Crystal record: BaSr2Cu3As3 (R32)

BaSr2Cu3As3 was modelled from SrCuAs (P-6m2) by replacing 33.3% of the Sr by Ba in an ordered pattern.

The geometry is from r2SCAN (our DFT code, 500 eV cutoff) under symmetry constraints. Values from PBEsol (our DFT code), the machine-learned potential PET-MAD-S 1.6 and MS-B86bl (VASP) follow a separate relaxation.

Computing times, on virtual CPUs of a shared AMD EPYC server
Method | k-points | One run
r2SCAN (our DFT code) | 6×6×6 | 84 s on 1 CPU
r2SCAN (VASP) | 6×6×6 | not given
PBEsol (our DFT code) | 6×6×6 | 64 s on 1 CPU
MS-B86bl (VASP) | 6×6×6 | not given
MS2 (VASP) | 6×6×6 | not given
HSE06 (our DFT code) | 6×6×6 | 1.8 min on 8 CPUs
PET-MAD-S 1.6 | n/a | under 1 s on 1 CPU
One run is the wall time to compute the 9-atom cell from scratch, at fixed geometry with those k-points, plus any analysis of its bands, orbitals and charges, which differs between methods.

MS-B86bl is a meta-GGA “made simple”, meant for molecules on metals. The density of states is a broadened average over interpolated bands, and can be 20% or more from the value at the Fermi level itself.

The crystal is trigonal (R32). Its primitive cell in POSCAR format:
BaSr2Cu3As3
1.0
-2.1242 -3.6793 4.4832
4.2485 0 4.4832
-2.1242 3.6793 4.4832
Cu As Ba Sr
3 3 1 2
Direct
0.8323 0.1677 0.5
0.1677 0.5 0.8323
0.5 0.8323 0.1677
0.8302 0.5 0.1698
0.1698 0.8302 0.5
0.5 0.1698 0.8302
0 0 0
0.3327 0.3327 0.3327
0.6673 0.6673 0.6673

At 0 K, PBEsol finds no imaginary vibration at the zone centre. Its r2SCAN energy of mixing from SrCuAs and BaCuAs in the P-6m2 structure is +11 meV/atom.

Property | r2SCAN | PBEsol | PET-MAD-S 1.6 | MS-B86bl
Formation energy (eV/atom) | −0.908 | −0.775 | −0.914 | −0.772
Volume per atom (Å³) | 23.36 | 22.61 | 23.46 | 23.75
Bulk modulus (GPa) | 61 | 63 | 57 | n/a
Density of states within 0.4 eV of E_F (states/eV per atom) | 0.19 | 0.26 | n/a | 0.23
Shear modulus (GPa) | 40 | 40 | 36 | n/a
Debye temperature from elasticity (K) | 305 | 302 | 290 | n/a

It has no band gap in r2SCAN.